Relaxed structures: Cu2ZnSnS4

In Cu2ZnSnS4, one Cu atom in 10 was replaced by Pd, Pt or Au. All runs used one cell of 40 atoms, in which the atoms and the lattice relaxed.

Pd substituting for Cu in Cu2ZnSnS4 (I-42m), 1 in 10, relaxed in r2SCAN:
{"group": "I-4", "cell": {"a": 12.087, "c": 10.925}, "sites": [["Cu", "2d", 0, 0.5, 0.75], ["Cu", "8g", 0.0988, 0.7999, 0.249], ["Cu", "8g", 0.1012, 0.8009, 0.7501], ["Pd", "2c", 0, 0.5, 0.25], ["S", "8g", 0.0465, 0.6569, 0.1265], ["S", "8g", 0.0486, 0.1464, 0.3686], ["S", "8g", 0.0508, 0.1536, 0.8656], ["S", "8g", 0.0542, 0.649, 0.6338], ["S", "8g", 0.2434, 0.2537, 0.1344], ["Sn", "2a", 0, 0, 0], ["Sn", "8g", 0.1017, 0.2998, 0.5028], ["Zn", "2b", 0, 0, 0.5], ["Zn", "8g", 0.1004, 0.2996, 0.9972]]}

Pd substituting for Cu in Cu2ZnSnS4 (I-42m), 1 in 10, relaxed in PBEsol:
{"group": "I-4", "cell": {"a": 12.019, "c": 10.816}, "sites": [["Cu", "2d", 0, 0.5, 0.75], ["Cu", "8g", 0.099, 0.8005, 0.2493], ["Cu", "8g", 0.1011, 0.8006, 0.7497], ["Pd", "2c", 0, 0.5, 0.25], ["S", "8g", 0.0452, 0.6569, 0.1295], ["S", "8g", 0.0483, 0.1453, 0.3665], ["S", "8g", 0.0509, 0.1548, 0.8637], ["S", "8g", 0.0553, 0.6485, 0.6354], ["S", "8g", 0.2424, 0.2539, 0.1366], ["Sn", "2a", 0, 0, 0], ["Sn", "8g", 0.1019, 0.3001, 0.5024], ["Zn", "2b", 0, 0, 0.5], ["Zn", "8g", 0.1004, 0.2995, 0.9976]]}

Pt substituting for Cu in Cu2ZnSnS4 (I-42m), 1 in 10, relaxed in r2SCAN:
{"group": "I-4", "cell": {"a": 12.088, "c": 10.916}, "sites": [["Cu", "2d", 0, 0.5, 0.75], ["Cu", "8g", 0.099, 0.7995, 0.2485], ["Cu", "8g", 0.1007, 0.8011, 0.7498], ["Pt", "2c", 0, 0.5, 0.25], ["S", "8g", 0.0458, 0.6552, 0.1282], ["S", "8g", 0.0483, 0.1463, 0.3683], ["S", "8g", 0.0512, 0.1538, 0.8661], ["S", "8g", 0.0542, 0.649, 0.6337], ["S", "8g", 0.2431, 0.2535, 0.135], ["Sn", "2a", 0, 0, 0], ["Sn", "8g", 0.1018, 0.2996, 0.5028], ["Zn", "2b", 0, 0, 0.5], ["Zn", "8g", 0.1007, 0.3, 0.9977]]}

Pt substituting for Cu in Cu2ZnSnS4 (I-42m), 1 in 10, relaxed in PBEsol:
{"group": "I-4", "cell": {"a": 12.025, "c": 10.816}, "sites": [["Cu", "2d", 0, 0.5, 0.75], ["Cu", "8g", 0.0992, 0.8001, 0.2491], ["Cu", "8g", 0.1005, 0.8009, 0.7494], ["Pt", "2c", 0, 0.5, 0.25], ["S", "8g", 0.0446, 0.6558, 0.1305], ["S", "8g", 0.0479, 0.1452, 0.3664], ["S", "8g", 0.0513, 0.155, 0.8641], ["S", "8g", 0.0552, 0.6484, 0.6354], ["S", "8g", 0.2419, 0.2537, 0.1373], ["Sn", "2a", 0, 0, 0], ["Sn", "8g", 0.1021, 0.2997, 0.5027], ["Zn", "2b", 0, 0, 0.5], ["Zn", "8g", 0.1009, 0.2998, 0.9978]]}

Au substituting for Cu in Cu2ZnSnS4 (I-42m), 1 in 10, relaxed in r2SCAN:
{"group": "C2", "cell": {"a": 17.131, "b": 10.932, "c": 12.1, "beta": 134.85}, "sites": [["Au", "2b", 0, 0.6185, 0.5], ["Cu", "2b", 0, 0.0506, 0.5], ["Cu", "4c", 0.0977, 0.548, 0.2991], ["Cu", "4c", 0.1035, 0.0492, 0.3048], ["Cu", "4c", 0.188, 0.0396, 0.0865], ["Cu", "4c", 0.1999, 0.5487, 0.0986], ["S", "4c", 0.0464, 0.4268, 0.3934], ["S", "4c", 0.0472, 0.1653, 0.8923], ["S", "4c", 0.0495, 0.6657, 0.9025], ["S", "4c", 0.0548, 0.9329, 0.4069], ["S", "4c", 0.1447, 0.9275, 0.1956], ["S", "4c", 0.1491, 0.1648, 0.704], ["S", "4c", 0.152, 0.435, 0.203], ["S", "4c", 0.177, 0.6756, 0.7282], ["S", "4c", 0.2445, 0.4311, 0.9919], ["S", "4c", 0.2459, 0.6657, 0.5001], ["Sn", "2a", 0, 0.2995, 0], ["Sn", "4c", 0.1, 0.8016, 0.8011], ["Sn", "4c", 0.1986, 0.2971, 0.5984], ["Zn", "2a", 0, 0.7956, 0], ["Zn", "4c", 0.0985, 0.2974, 0.7981], ["Zn", "4c", 0.2037, 0.8045, 0.5999]]}

Au substituting for Cu in Cu2ZnSnS4 (I-42m), 1 in 10, relaxed in PBEsol:
{"group": "C2", "cell": {"a": 17.047, "b": 10.809, "c": 12.032, "beta": 134.88}, "sites": [["Au", "2b", 0, 0.5996, 0.5], ["Cu", "2b", 0, 0.0511, 0.5], ["Cu", "4c", 0.0978, 0.5489, 0.2978], ["Cu", "4c", 0.1035, 0.049, 0.3051], ["Cu", "4c", 0.1887, 0.0415, 0.087], ["Cu", "4c", 0.2004, 0.5492, 0.0989], ["S", "4c", 0.0454, 0.4301, 0.3913], ["S", "4c", 0.0471, 0.1639, 0.8909], ["S", "4c", 0.0494, 0.6642, 0.9038], ["S", "4c", 0.0561, 0.9349, 0.4089], ["S", "4c", 0.1439, 0.9305, 0.1942], ["S", "4c", 0.1485, 0.1637, 0.7046], ["S", "4c", 0.1533, 0.437, 0.2042], ["S", "4c", 0.1753, 0.6737, 0.7244], ["S", "4c", 0.2444, 0.4333, 0.9916], ["S", "4c", 0.2456, 0.664, 0.5006], ["Sn", "2a", 0, 0.2996, 0], ["Sn", "4c", 0.0994, 0.8009, 0.7994], ["Sn", "4c", 0.1989, 0.2977, 0.5987], ["Zn", "2a", 0, 0.7966, 0], ["Zn", "4c", 0.0993, 0.2983, 0.7995], ["Zn", "4c", 0.2034, 0.8042, 0.5998]]}
